Relaxed structures from a DFT study of interstitial Ru in ZrO2 (P21/c)

They can include metastable forms and reference structures, such as a clean host or a free molecule. Learned potentials proposed many of the starting structures, and made any amorphous part.

A periodic cell (O96RuZr48, charge +3, atomic moments summing to 1 μB), relaxed in r2SCAN:
145
Lattice="-4.2916 10.4506 -5.2504 -4.2916 -10.4506 -5.2504 -6.8758 0 10.5295" pbc="T T T"
Zr -7.924 0.268 -8.767
O -8.816 -1.336 -7.769
O -6.921 -4.335 -7.068
O -6.98 0.875 -7.003
Zr -10.427 -0.213 -6.708
Zr -8.094 -2.821 -6.335
Zr -8.131 2.458 -6.293
O -6.367 -1.735 -6.101
O -6.37 3.497 -6.06
O -4.536 -3.949 -5.362
O -4.509 6.559 -5.351
O -4.609 -9.132 -5.302
O -9.687 1.266 -5.316
O -4.538 1.281 -5.342
O -9.202 -1.265 -5.166
O -7.362 -3.461 -4.423
O -7.354 1.797 -4.394
O -7.375 7.013 -4.372
Zr -10.757 -2.457 -4.189
Zr -5.606 -2.403 -4.152
Zr -5.676 -7.585 -4.144
Zr -5.599 2.858 -4.133
Zr -5.693 8.021 -4.109
Zr -8.462 0.214 -3.773
Zr -8.548 -5.016 -3.72
Zr -3.397 -4.993 -3.713
Zr -3.385 0.226 -3.712
Zr -8.557 5.429 -3.7
Zr -3.366 5.466 -3.73
O -11.91 -0.875 -3.478
O -6.737 -0.831 -3.481
O -6.806 -6.054 -3.441
O -6.795 4.386 -3.449
O -10.124 -3.905 -2.722
O -4.952 -3.863 -2.721
O -10.073 1.337 -2.713
O -4.955 1.358 -2.718
O -4.959 6.573 -2.725
O -5.085 -9.031 -2.639
O -9.513 -1.419 -2.592
O -4.473 -6.545 -2.509
O -4.44 -1.343 -2.501
O -9.638 3.878 -2.506
O -4.467 3.899 -2.509
O -7.792 -4.396 -1.79
O -2.623 -4.329 -1.785
O -12.901 0.85 -1.775
O -7.812 0.813 -1.786
O -2.627 0.876 -1.787
O -7.802 6.065 -1.782
Zr -10.966 -0.268 -1.715
Zr -6.049 -5.435 -1.511
Zr -6.038 -0.222 -1.515
Zr -6.04 5.022 -1.532
Zr -8.921 -2.865 -1.087
Zr -3.796 -2.805 -1.096
Zr -8.904 2.431 -1.122
Zr -3.837 2.402 -1.09
Zr -8.998 7.593 -1.099
O -12.335 -1.738 -0.861
O -7.222 3.438 -0.859
O -7.235 -6.988 -0.808
O -7.187 -1.783 -0.833
O -1.934 -1.749 -0.77
O -2.11 3.509 -0.814
O -7.244 8.655 -0.837
O -10.539 -3.971 -0.088
O -5.351 -3.949 -0.105
O -5.427 1.262 -0.099
O -10.555 6.458 -0.089
O -5.382 6.489 -0.111
Ru -12.883 0 0.024
O -10.945 1.047 0.006
O -10.062 -6.5 0.13
O -4.923 -6.488 0.13
O -9.988 -1.319 0.071
O -4.878 -1.262 0.118
O -10.088 3.893 0.12
O -4.954 3.949 0.124
O -13.332 -3.454 0.818
O -8.195 -3.508 0.833
O -8.371 1.75 0.79
O -8.226 6.954 0.828
O -8.229 -8.714 0.869
O -13.43 1.739 0.91
O -3.118 1.783 0.851
Zr -6.502 -7.629 1.104
Zr -11.559 -2.482 1.115
Zr -6.468 -2.401 1.109
Zr -6.509 2.806 1.115
Zr -11.628 2.868 1.175
Zr -9.381 -5.024 1.544
Zr -4.267 0.222 1.534
Zr -9.401 5.431 1.532
Zr -9.428 0.166 1.568
O -7.675 -6.114 1.837
O -7.677 -0.875 1.805
O -12.864 -0.849 1.822
O -2.494 -0.813 1.806
O -7.682 4.33 1.804
O -12.84 4.346 1.854
O -10.961 -3.887 2.536
O -5.838 -3.898 2.528
O -5.865 1.343 2.52
O -10.981 6.561 2.536
O -11.008 1.355 2.578
O -5.35 -1.358 2.737
O -10.533 -1.349 2.74
O -5.353 3.864 2.74
O -10.466 9.096 2.72
O -10.511 -6.563 2.761
O -10.491 3.891 2.762
O -8.634 6.105 3.444
O -8.661 -4.376 3.477
O -3.569 0.832 3.5
O -8.671 0.851 3.459
Zr -6.939 -5.465 3.749
Zr -6.921 -0.225 3.731
Zr -6.908 4.995 3.732
Zr -12.091 -5.426 3.754
Zr -12.06 -0.183 3.799
Zr -12.071 5.02 3.766
Zr -9.845 7.584 4.124
Zr -9.914 -7.968 4.183
Zr -9.826 -2.835 4.184
Zr -9.827 2.397 4.18
Zr -4.7 2.404 4.171
O -8.1 -1.752 4.448
O -8.091 3.473 4.444
O -8.14 -6.997 4.48
O -6.263 1.254 5.165
O -10.528 9.404 5.293
O -10.933 -6.479 5.386
O -10.918 -1.253 5.383
O -5.768 -1.28 5.361
O -10.918 3.994 5.387
O -9.09 -3.472 6.104
O -9.082 1.753 6.1
Zr -7.355 -2.396 6.368
Zr -7.355 2.836 6.365
Zr -5.122 0.184 6.75
O -8.511 -0.851 7.09
O -8.52 4.376 7.072
O -6.649 1.35 7.809
Zr -7.753 -0.165 8.981

A periodic cell (O96RuZr48, charge +6), relaxed in r2SCAN:
145
Lattice="-4.2916 10.4506 -5.2504 -4.2916 -10.4506 -5.2504 -6.8758 0 10.5295" pbc="T T T"
Zr -8.079 0.33 -8.776
O -8.787 -1.316 -7.791
O -6.926 -4.304 -7.082
O -6.969 0.886 -7.122
Zr -10.46 -0.208 -6.681
Zr -8.098 -2.797 -6.33
Zr -8.125 2.487 -6.295
O -6.369 -1.695 -6.139
O -6.365 3.501 -6.069
O -4.541 -3.942 -5.358
O -4.636 -9.108 -5.298
O -9.67 1.268 -5.311
O -4.534 1.288 -5.344
O -4.491 6.579 -5.341
O -9.22 -1.267 -5.169
O -7.361 -3.446 -4.431
O -7.324 1.775 -4.442
O -7.399 7.018 -4.365
Zr -10.764 -2.486 -4.187
Zr -5.599 -2.404 -4.155
Zr -5.735 -7.549 -4.149
Zr -5.59 2.876 -4.135
Zr -5.734 8 -4.093
Zr -8.429 0.21 -3.8
Zr -8.556 -5.01 -3.731
Zr -3.409 -4.984 -3.692
Zr -3.391 0.234 -3.714
Zr -8.564 5.416 -3.696
Zr -3.374 5.48 -3.732
O -6.714 -0.821 -3.5
O -6.806 -6.021 -3.441
O -11.92 -0.884 -3.361
O -6.799 4.381 -3.45
O -10.115 -3.914 -2.722
O -4.956 -3.851 -2.711
O -10.102 1.317 -2.687
O -4.959 1.373 -2.719
O -4.965 6.586 -2.715
O -5.15 -8.995 -2.625
O -9.448 -1.453 -2.605
O -4.482 -6.535 -2.509
O -4.431 -1.333 -2.499
O -9.632 3.866 -2.516
O -4.456 3.922 -2.52
O -7.791 -4.428 -1.788
O -2.616 -4.319 -1.785
O -7.828 0.8 -1.806
O -2.629 0.892 -1.796
O -7.799 6.069 -1.781
Zr -10.813 -0.329 -1.706
O -13.091 0.733 -1.616
Zr -6.041 -5.438 -1.5
Zr -6.033 -0.218 -1.516
Zr -6.032 5.037 -1.534
Zr -8.863 -2.9 -1.082
Zr -3.803 -2.8 -1.099
Zr -3.857 2.414 -1.096
Zr -8.86 2.454 -1.139
Zr -9.007 7.576 -1.096
O -7.196 3.435 -0.865
O -7.236 -7.003 -0.799
O -7.165 -1.794 -0.832
O -12.331 -1.662 -0.847
O -1.898 -1.741 -0.753
O -2.118 3.521 -0.828
O -7.273 8.676 -0.791
O -10.526 -3.983 -0.087
O -5.35 -3.956 -0.101
O -5.44 1.263 -0.099
O -10.555 6.443 -0.081
O -5.39 6.499 -0.104
O -14.714 -0.963 0.019
Ru -12.884 0.001 0.025
O -11.06 0.961 0.031
O -10.057 -6.506 0.127
O -4.916 -6.498 0.124
O -9.962 -1.34 0.068
O -4.865 -1.262 0.119
O -10.107 3.872 0.11
O -4.954 3.958 0.121
O -8.188 -3.519 0.847
O -13.319 -3.374 0.833
O -8.41 1.741 0.77
O -8.231 6.95 0.837
O -8.23 -8.753 0.909
O -13.435 1.664 0.897
O -3.141 1.796 0.852
Zr -6.5 -7.652 1.099
Zr -11.479 -2.58 1.113
Zr -6.448 -2.413 1.116
Zr -6.501 2.802 1.119
Zr -11.615 2.877 1.19
Zr -9.347 -5.056 1.55
Zr -4.271 0.219 1.535
Zr -9.399 5.424 1.533
Zr -9.393 0.153 1.595
O -12.68 -0.735 1.665
O -7.676 -0.891 1.817
O -2.475 -0.795 1.823
O -12.851 4.321 1.844
O -7.689 4.319 1.804
O -7.67 -6.144 1.851
O -10.931 -3.905 2.545
O -5.849 -3.92 2.539
O -5.874 1.334 2.518
O -10.981 6.555 2.539
O -11.004 1.357 2.573
O -10.57 -1.357 2.739
O -5.346 -1.372 2.737
O -5.35 3.853 2.731
O -10.47 9.095 2.725
O -10.542 -6.544 2.753
O -10.492 3.897 2.759
O -8.664 -4.419 3.505
O -8.677 0.836 3.467
O -3.593 0.822 3.519
O -8.621 6.131 3.454
Zr -12.126 -5.392 3.748
Zr -6.914 -0.232 3.734
Zr -6.897 4.986 3.712
Zr -6.932 -5.479 3.751
Zr -12.032 -0.157 3.832
Zr -12.074 5.028 3.765
Zr -9.858 7.575 4.109
Zr -9.996 -7.869 4.185
Zr -9.815 -2.843 4.197
Zr -9.818 2.41 4.178
Zr -4.706 2.405 4.175
O -8.095 -1.768 4.448
O -8.085 3.473 4.435
O -8.154 -7.077 4.464
O -6.269 1.248 5.169
O -10.947 -6.465 5.385
O -5.772 -1.286 5.363
O -10.913 -1.245 5.38
O -10.918 4.008 5.379
O -9.097 -3.471 6.114
O -9.088 1.771 6.102
Zr -7.364 -2.408 6.371
Zr -7.368 2.846 6.352
Zr -5.151 0.159 6.717
O -8.517 4.421 7.044
O -8.505 -0.835 7.083
O -6.614 1.36 7.81
Zr -7.789 -0.152 8.955

A periodic cell (O96RuZr48, charge +5, atomic moments summing to 2.8 μB), relaxed in r2SCAN:
145
Lattice="-4.2916 10.4506 -5.2504 -4.2916 -10.4506 -5.2504 -6.8758 0 10.5295" pbc="T T T"
Zr -8.032 0.293 -8.706
O -8.81 -1.335 -7.775
O -6.917 -4.311 -7.082
O -6.986 0.896 -7.05
Zr -10.466 -0.211 -6.677
Zr -8.09 -2.811 -6.326
Zr -8.133 2.49 -6.282
O -6.369 -1.707 -6.122
O -6.371 3.509 -6.058
O -4.536 -3.947 -5.356
O -4.541 1.288 -5.351
O -4.639 -9.106 -5.294
O -9.676 1.268 -5.309
O -4.496 6.59 -5.347
O -9.213 -1.268 -5.172
O -7.36 -3.453 -4.426
O -7.342 1.804 -4.408
O -7.403 7.017 -4.364
Zr -10.756 -2.491 -4.199
Zr -5.597 -2.404 -4.157
Zr -5.711 -7.565 -4.15
Zr -5.588 2.873 -4.135
Zr -5.742 7.999 -4.088
Zr -8.424 0.211 -3.804
Zr -8.548 -5.019 -3.725
Zr -3.409 -4.993 -3.701
Zr -3.391 0.232 -3.719
Zr -8.567 5.417 -3.692
Zr -3.363 5.481 -3.735
O -6.71 -0.819 -3.501
O -6.796 4.389 -3.452
O -6.803 -6.031 -3.441
O -11.904 -0.896 -3.431
O -10.115 -3.913 -2.725
O -4.953 -3.856 -2.714
O -10.08 1.335 -2.706
O -4.96 1.368 -2.719
O -4.96 6.576 -2.721
O -5.135 -9.008 -2.615
O -9.464 -1.443 -2.616
O -4.482 -6.538 -2.506
O -4.431 -1.339 -2.501
O -9.637 3.874 -2.511
O -4.458 3.912 -2.518
O -7.795 -4.42 -1.789
O -2.615 -4.319 -1.786
Zr -10.858 -0.293 -1.776
O -7.824 0.795 -1.803
O -2.633 0.887 -1.794
O -7.802 6.061 -1.779
O -12.987 0.788 -1.708
Zr -6.05 -5.433 -1.506
Zr -6.034 -0.222 -1.516
Zr -6.03 5.033 -1.54
Zr -8.886 -2.885 -1.082
Zr -3.801 -2.803 -1.102
Zr -3.853 2.411 -1.092
Zr -8.854 2.451 -1.143
Zr -9.009 7.577 -1.096
O -7.193 3.432 -0.868
O -7.239 -6.998 -0.805
O -7.168 -1.795 -0.838
O -12.306 -1.645 -0.811
O -2.119 3.519 -0.82
O -7.256 8.647 -0.823
O -1.896 -1.738 -0.745
O -10.538 -3.974 -0.082
O -5.349 -3.953 -0.106
O -5.44 1.261 -0.098
O -10.556 6.437 -0.079
O -5.379 6.487 -0.109
O -14.708 -0.912 0.019
Ru -12.883 0 0.024
O -11.057 0.911 0.029
O -10.061 -6.504 0.124
O -4.927 -6.488 0.128
O -9.958 -1.345 0.063
O -4.865 -1.262 0.117
O -10.101 3.86 0.116
O -4.956 3.952 0.125
O -8.187 -3.518 0.839
O -13.32 -3.409 0.809
O -8.409 1.738 0.765
O -8.226 6.941 0.826
O -8.229 -8.744 0.891
O -13.46 1.645 0.86
O -3.136 1.793 0.856
Zr -6.508 -7.64 1.095
Zr -11.507 -2.539 1.135
Zr -6.453 -2.411 1.111
Zr -6.504 2.802 1.121
Zr -11.623 2.872 1.183
Zr -9.362 -5.042 1.545
Zr -4.272 0.22 1.535
Zr -9.399 5.424 1.53
Zr -9.402 0.143 1.582
O -7.671 -0.887 1.812
O -12.779 -0.788 1.756
O -2.483 -0.797 1.823
O -7.69 4.319 1.805
O -7.68 -6.14 1.851
O -12.856 4.305 1.858
O -10.944 -3.902 2.548
O -5.848 -3.913 2.537
O -5.875 1.338 2.519
O -10.976 6.553 2.545
O -11.005 1.364 2.567
O -10.529 -6.549 2.75
O -10.543 -1.36 2.744
O -5.346 -1.369 2.739
O -5.353 3.855 2.734
O -10.469 9.087 2.732
O -10.497 3.898 2.753
O -8.617 6.146 3.44
O -8.661 -4.401 3.491
O -8.673 0.839 3.459
O -3.596 0.819 3.519
Zr -6.915 -0.232 3.737
Zr -6.897 4.993 3.72
Zr -6.943 -5.482 3.754
Zr -12.111 -5.409 3.753
Zr -12.042 -0.17 3.806
Zr -12.073 5.026 3.768
Zr -9.85 7.579 4.116
Zr -9.966 -7.912 4.163
Zr -9.814 -2.843 4.196
Zr -9.822 2.401 4.17
Zr -4.709 2.404 4.176
O -8.094 3.483 4.435
O -8.152 -7.044 4.488
O -8.092 -1.765 4.455
O -6.267 1.247 5.171
O -10.935 -6.476 5.38
O -5.765 -1.289 5.37
O -10.915 -1.247 5.378
O -10.917 4.014 5.377
O -9.088 -3.482 6.114
O -9.09 1.764 6.094
Zr -7.36 -2.401 6.379
Zr -7.368 2.843 6.352
Zr -5.14 0.169 6.743
O -8.509 -0.84 7.09
O -8.521 4.4 7.058
O -6.639 1.36 7.805
Zr -7.78 -0.143 8.967

A periodic cell (O48RuZr24, charge +3, atomic moments summing to 1 μB), relaxed in r2SCAN:
73
Lattice="6.0144 -5.2253 -5.2696 6.0144 5.2253 -5.2696 3.4302 0 10.5104" pbc="T T T"
O 8.597 1.027 -7.125
Zr 10.227 -0.188 -6.783
Zr 7.365 -2.819 -6.42
Zr 7.345 2.443 -6.357
O 9.015 -1.643 -5.991
O 10.952 1.325 -5.387
O 11.417 -1.218 -5.157
O 6.286 -1.275 -5.15
O 6.226 3.961 -5.118
O 8.229 -3.693 -4.47
O 8.179 1.672 -4.529
Zr 9.885 -2.25 -4.168
Zr 9.883 2.648 -4.113
Zr 6.963 0.218 -3.773
Zr 6.768 -5.041 -3.684
Zr 12.161 0.215 -3.738
O 8.63 -0.921 -3.385
O 5.413 1.346 -2.818
O 5.322 -3.886 -2.742
O 10.548 1.268 -2.731
O 5.863 -1.371 -2.546
O 10.989 -1.394 -2.52
O 5.796 3.895 -2.492
O 7.695 -4.319 -1.86
O 7.727 0.935 -1.864
O 12.886 0.91 -1.857
O 2.603 0.997 -1.924
Zr 4.324 -0.176 -1.77
Zr 9.418 -0.217 -1.498
Zr 14.579 -0.2 -1.536
Zr 6.549 -2.853 -1.125
Zr 6.539 2.414 -1.132
O 8.177 -1.666 -0.759
O 8.196 3.534 -0.766
O 2.962 -1.392 -0.622
O 4.862 1.35 -0.246
O 10.076 1.283 -0.114
O 10.562 -1.265 0.111
O 5.254 -1.145 0.19
Ru 3.608 0.093 0.726
O 12.447 1.688 0.747
O 7.276 -3.492 0.78
O 7.251 1.744 0.775
Zr 9.013 -2.396 1.093
Zr 9.009 2.825 1.123
Zr 11.222 0.246 1.517
Zr 6.244 0.219 1.574
O 7.807 4.317 1.849
O 2.504 -1.038 1.935
O 7.836 -0.914 1.869
O 12.912 -0.9 1.861
O 4.382 1.218 2.302
O 9.65 -3.882 2.491
O 9.644 1.348 2.519
O 10.15 -1.336 2.744
O 4.913 -1.372 2.769
O 10.14 3.908 2.753
O 6.811 0.897 3.438
Zr 3.398 -0.251 3.82
Zr 8.595 -0.217 3.767
Zr 5.659 -2.839 4.162
Zr 5.688 2.437 4.19
O 7.364 -1.705 4.451
O 7.348 3.537 4.48
O 9.268 -3.933 5.143
O 4.076 1.29 5.098
O 9.249 1.298 5.115
O 4.531 -1.271 5.396
O 6.413 1.712 6.037
Zr 8.125 -2.411 6.315
Zr 8.092 2.841 6.365
Zr 5.186 0.232 6.764
O 6.88 -0.95 7.056

A periodic cell (O48RuZr24, charge +6), relaxed in HSE06:
73
Lattice="6.0144 -5.2253 -5.2696 6.0144 5.2253 -5.2696 3.4302 0 10.5104" pbc="T T T"
O 8.472 0.847 -7.022
Zr 10.138 -0.28 -6.743
O 9.018 -1.874 -6.09
O 10.977 1.184 -5.345
O 6.777 4.297 -5.291
O 11.364 -1.387 -5.197
O 6.225 -1.186 -5.208
O 8.185 1.869 -4.465
O 8.04 -3.587 -4.415
Zr 10.029 2.625 -4.187
Zr 9.879 -2.385 -4.119
Zr 7.063 0.278 -3.808
Zr 12.127 0.139 -3.744
Zr 6.5 -4.894 -3.563
O 8.728 -0.85 -3.53
O 5.398 1.327 -2.703
O 10.565 1.297 -2.749
O 5.159 -3.798 -2.633
O 6.029 -1.426 -2.649
O 5.789 3.897 -2.575
O 11.021 -1.357 -2.522
O 7.666 -4.421 -1.937
O 7.69 0.841 -1.871
O 12.87 0.887 -1.869
Zr 4.684 -0.335 -1.72
Zr 14.562 -0.162 -1.606
O 2.357 0.724 -1.596
Zr 9.426 -0.226 -1.532
Zr 6.634 2.476 -1.175
Zr 6.599 -2.879 -1.054
O 3.148 -1.64 -0.865
O 8.271 3.494 -0.944
O 8.294 -1.786 -0.836
O 10.049 1.266 -0.148
O 5.523 -1.368 0.043
Ru 2.587 0 -0.004
O 4.399 0.923 0.012
O 10.584 -1.267 0.106
O 7.079 1.728 0.691
O 7.327 -3.575 0.768
O 12.337 1.787 0.795
Zr 8.987 -2.381 1.083
Zr 8.955 2.773 1.062
Zr 11.207 0.225 1.49
O 2.806 -0.734 1.583
Zr 6.071 0.159 1.567
O 7.762 -0.89 1.83
O 12.948 -0.836 1.825
O 7.807 4.289 1.811
O 9.723 -3.874 2.523
O 9.61 1.355 2.481
O 4.486 1.357 2.557
O 4.891 -1.352 2.704
O 10.068 -1.299 2.706
O 10.132 3.866 2.671
O 6.81 0.933 3.419
Zr 8.506 -0.14 3.703
Zr 3.468 -0.13 3.77
Zr 5.631 -2.845 4.144
Zr 10.603 -2.627 4.144
Zr 10.753 2.385 4.079
Zr 5.664 2.451 4.168
O 7.291 -1.653 4.458
O 7.535 3.493 4.535
O 4.113 1.268 5.147
O 9.094 -3.858 5.185
O 9.267 1.386 5.158
O 4.49 -1.269 5.351
O 6.346 1.733 6.176
Zr 8.019 -2.348 6.281
Zr 7.986 2.749 6.403
Zr 5.135 0.129 6.728
O 6.952 -0.805 7.163

A periodic cell (O48RuZr24, charge +5, net moment 3 μB), relaxed in HSE06:
73
Lattice="6.0144 -5.2253 -5.2696 6.0144 5.2253 -5.2696 3.4302 0 10.5104" pbc="T T T"
O 8.468 0.873 -7.051
Zr 10.128 -0.262 -6.737
O 9.005 -1.824 -6.064
O 10.938 1.195 -5.334
O 6.771 4.326 -5.29
O 11.353 -1.387 -5.189
O 6.236 -1.202 -5.229
O 8.011 -3.608 -4.46
O 8.169 1.817 -4.498
Zr 9.973 2.679 -4.158
Zr 9.864 -2.39 -4.128
Zr 7.046 0.255 -3.825
Zr 12.103 0.154 -3.744
Zr 6.558 -4.944 -3.485
O 8.705 -0.88 -3.511
O 5.981 -1.416 -2.657
O 5.401 1.338 -2.743
O 10.531 1.308 -2.742
O 5.178 -3.817 -2.636
O 11.002 -1.358 -2.531
O 5.758 3.88 -2.55
O 7.641 -4.398 -1.853
O 7.676 0.839 -1.877
O 12.834 0.863 -1.858
Zr 4.602 -0.288 -1.809
O 2.45 0.785 -1.712
Zr 14.553 -0.153 -1.605
Zr 9.411 -0.231 -1.533
Zr 6.625 2.456 -1.166
Zr 6.538 -2.847 -1.043
O 8.254 3.48 -0.93
O 8.265 -1.779 -0.838
O 3.148 -1.625 -0.833
O 10.031 1.261 -0.14
O 5.489 -1.358 0.048
Ru 2.572 -0.004 -0.011
O 4.388 0.892 -0.004
O 10.573 -1.269 0.087
O 7.064 1.729 0.7
O 7.276 -3.533 0.799
O 12.339 1.772 0.786
Zr 8.97 -2.387 1.068
Zr 8.945 2.788 1.065
Zr 11.193 0.224 1.48
Zr 6.051 0.146 1.553
O 2.695 -0.793 1.689
O 7.77 -0.87 1.805
O 12.928 -0.846 1.825
O 7.793 4.307 1.796
O 9.675 -3.876 2.505
O 4.477 1.359 2.545
O 9.602 1.351 2.479
O 4.914 -1.357 2.713
O 10.073 -1.315 2.69
O 10.112 3.859 2.672
O 6.797 0.911 3.421
Zr 8.501 -0.162 3.692
Zr 3.445 -0.149 3.739
Zr 5.62 -2.846 4.15
Zr 10.631 -2.686 4.106
Zr 10.74 2.383 4.076
Zr 5.645 2.43 4.152
O 7.313 -1.699 4.418
O 7.526 3.489 4.518
O 4.096 1.266 5.137
O 9.251 1.38 5.137
O 9.1 -3.874 5.17
O 4.479 -1.273 5.349
O 6.336 1.739 6.147
Zr 8.051 -2.385 6.26
Zr 7.965 2.762 6.383
Zr 5.131 0.142 6.748
O 6.948 -0.835 7.07

A periodic cell (O48RuZr24, charge +4, net moment 2 μB), relaxed in HSE06:
73
Lattice="6.0144 -5.2253 -5.2696 6.0144 5.2253 -5.2696 3.4302 0 10.5104" pbc="T T T"
O 8.479 0.861 -7.066
Zr 10.156 -0.255 -6.761
O 9.014 -1.798 -6.078
O 10.941 1.204 -5.349
O 6.714 4.241 -5.283
O 11.361 -1.368 -5.19
O 6.233 -1.212 -5.214
O 8.16 1.79 -4.485
O 8.029 -3.533 -4.424
Zr 9.953 2.686 -4.174
Zr 9.85 -2.39 -4.135
Zr 7.018 0.247 -3.801
Zr 12.1 0.158 -3.746
Zr 6.618 -4.94 -3.545
O 8.694 -0.869 -3.497
O 10.531 1.309 -2.751
O 5.208 -3.827 -2.664
O 5.388 1.332 -2.734
O 5.952 -1.406 -2.629
O 5.771 3.886 -2.559
O 11.001 -1.357 -2.527
O 7.67 0.843 -1.858
O 12.836 0.855 -1.851
O 7.642 -4.406 -1.837
Zr 4.541 -0.293 -1.749
O 2.446 0.8 -1.716
Zr 14.568 -0.168 -1.6
Zr 9.406 -0.23 -1.537
Zr 6.592 2.449 -1.156
Zr 6.532 -2.851 -1.06
O 3.13 -1.699 -0.87
O 8.243 3.469 -0.925
O 8.259 -1.78 -0.838
O 10.039 1.262 -0.143
Ru 2.572 -0.004 -0.012
O 4.444 0.976 -0.01
O 5.471 -1.342 0.052
O 10.565 -1.269 0.091
O 7.079 1.737 0.717
O 7.264 -3.52 0.805
O 12.345 1.773 0.786
Zr 8.963 -2.385 1.075
Zr 8.947 2.792 1.059
Zr 6.036 0.16 1.548
Zr 11.198 0.223 1.484
O 2.698 -0.808 1.692
O 7.767 -0.862 1.8
O 12.935 -0.849 1.805
O 7.795 4.314 1.79
O 9.668 -3.872 2.505
O 9.603 1.35 2.475
O 4.476 1.357 2.554
O 4.921 -1.36 2.713
O 10.074 -1.316 2.698
O 10.114 3.862 2.663
O 6.794 0.904 3.428
Zr 3.437 -0.161 3.737
Zr 8.504 -0.166 3.694
Zr 5.627 -2.847 4.143
Zr 10.651 -2.693 4.122
Zr 10.754 2.383 4.082
Zr 5.643 2.427 4.158
O 7.326 -1.713 4.412
O 7.511 3.481 4.5
O 4.091 1.264 5.142
O 9.244 1.36 5.138
O 9.118 -3.891 5.166
O 4.483 -1.271 5.345
O 6.347 1.75 6.144
Zr 8.057 -2.381 6.277
Zr 7.998 2.769 6.373
Zr 5.138 0.154 6.749
O 6.948 -0.826 7.053

A periodic cell (O48RuZr24, charge +3, net moment 1 μB), relaxed in HSE06:
73
Lattice="6.0144 -5.2253 -5.2696 6.0144 5.2253 -5.2696 3.4302 0 10.5104" pbc="T T T"
O 8.484 0.859 -7.078
Zr 10.171 -0.242 -6.763
O 9.022 -1.777 -6.071
O 10.933 1.219 -5.349
O 6.657 4.193 -5.268
O 11.369 -1.349 -5.181
O 6.241 -1.226 -5.214
O 8.152 1.769 -4.491
O 8.037 -3.505 -4.414
Zr 9.916 2.735 -4.177
Zr 9.849 -2.388 -4.139
Zr 7.003 0.235 -3.799
Zr 12.092 0.178 -3.745
Zr 6.68 -4.972 -3.544
O 8.69 -0.866 -3.485
O 5.397 1.337 -2.753
O 10.523 1.329 -2.755
O 5.233 -3.838 -2.67
O 5.927 -1.395 -2.623
O 10.998 -1.354 -2.526
O 5.762 3.881 -2.541
O 7.64 -4.391 -1.798
O 2.536 0.844 -1.793
O 7.668 0.846 -1.849
O 12.83 0.85 -1.844
Zr 4.48 -0.261 -1.749
Zr 14.576 -0.173 -1.592
Zr 9.403 -0.227 -1.538
Zr 6.509 -2.835 -1.065
Zr 6.569 2.434 -1.142
O 3.123 -1.728 -0.879
O 8.227 3.463 -0.901
O 8.251 -1.771 -0.835
O 10.041 1.263 -0.143
Ru 2.572 -0.004 -0.012
O 4.502 1.025 -0.025
O 5.458 -1.328 0.056
O 10.563 -1.27 0.091
O 7.092 1.742 0.734
O 7.253 -3.503 0.817
O 12.353 1.764 0.782
Zr 8.962 -2.387 1.075
Zr 8.946 2.8 1.064
Zr 6.029 0.166 1.54
Zr 11.201 0.22 1.485
O 2.609 -0.851 1.769
O 7.774 -0.857 1.792
O 12.937 -0.853 1.797
O 7.795 4.324 1.79
O 9.664 -3.884 2.508
O 9.607 1.347 2.474
O 4.47 1.353 2.553
O 4.925 -1.349 2.709
O 10.082 -1.336 2.703
O 10.12 3.865 2.665
O 6.795 0.894 3.428
Zr 3.419 -0.175 3.734
Zr 8.512 -0.185 3.693
Zr 5.627 -2.846 4.142
Zr 10.688 -2.742 4.125
Zr 10.755 2.381 4.086
Zr 5.643 2.418 4.154
O 7.336 -1.73 4.401
O 7.497 3.476 4.483
O 4.09 1.264 5.146
O 9.235 1.341 5.128
O 9.132 -3.905 5.161
O 4.485 -1.271 5.341
O 6.362 1.756 6.118
Zr 8.081 -2.397 6.282
Zr 8.021 2.784 6.359
Zr 5.157 0.168 6.753
O 6.949 -0.841 7.015

A periodic cell (O48RuZr24, charge +2), relaxed in HSE06:
73
Lattice="6.0144 -5.2253 -5.2696 6.0144 5.2253 -5.2696 3.4302 0 10.5104" pbc="T T T"
O 8.605 1.026 -7.138
Zr 10.237 -0.19 -6.788
Zr 7.369 -2.826 -6.407
Zr 7.367 2.443 -6.353
O 9.013 -1.63 -5.991
O 10.958 1.324 -5.392
O 6.272 -1.267 -5.14
O 11.402 -1.219 -5.145
O 6.216 3.961 -5.115
O 8.213 -3.658 -4.49
O 8.195 1.664 -4.542
Zr 9.868 -2.272 -4.174
Zr 9.885 2.699 -4.106
Zr 6.969 0.228 -3.772
Zr 12.149 0.219 -3.735
O 8.626 -0.925 -3.378
O 5.356 -3.892 -2.754
O 5.418 1.347 -2.834
O 10.552 1.275 -2.737
O 5.837 -1.358 -2.529
O 10.971 -1.389 -2.514
O 5.789 3.894 -2.485
O 2.592 1.028 -1.969
O 7.709 -4.314 -1.862
O 7.733 0.946 -1.877
O 12.888 0.913 -1.866
Zr 4.291 -0.151 -1.739
Zr 9.412 -0.218 -1.507
Zr 14.574 -0.203 -1.537
Zr 6.543 -2.853 -1.124
Zr 6.532 2.405 -1.124
O 8.173 -1.663 -0.754
O 8.185 3.541 -0.743
O 2.968 -1.405 -0.632
O 4.885 1.348 -0.261
O 10.088 1.277 -0.116
O 10.547 -1.268 0.116
O 5.274 -1.17 0.211
Ru 3.635 0.085 0.719
O 7.28 -3.506 0.769
O 7.261 1.714 0.768
O 12.455 1.683 0.752
Zr 8.998 -2.389 1.091
Zr 8.991 2.826 1.122
Zr 11.225 0.244 1.523
Zr 0.818 0.185 1.577
Zr 6.206 0.209 1.577
O 7.821 -0.924 1.883
O 12.906 -0.908 1.867
O 7.788 4.306 1.864
O 2.504 -1.062 1.95
O 4.407 1.235 2.303
O 9.648 -3.88 2.479
O 9.66 1.349 2.51
O 4.94 -1.395 2.823
O 10.137 -1.334 2.754
O 10.125 3.907 2.76
O 6.824 0.908 3.425
Zr 3.4 -0.269 3.793
Zr 8.588 -0.217 3.759
Zr 5.667 -2.849 4.176
Zr 5.682 2.426 4.181
O 7.365 -1.702 4.471
O 7.336 3.544 4.486
O 9.266 -3.935 5.131
O 4.084 1.281 5.09
O 9.264 1.299 5.102
O 4.51 -1.273 5.409
O 6.422 1.704 6.009
Zr 8.126 -2.404 6.326
Zr 8.091 2.849 6.357
Zr 5.185 0.24 6.757
O 6.876 -0.942 7.062
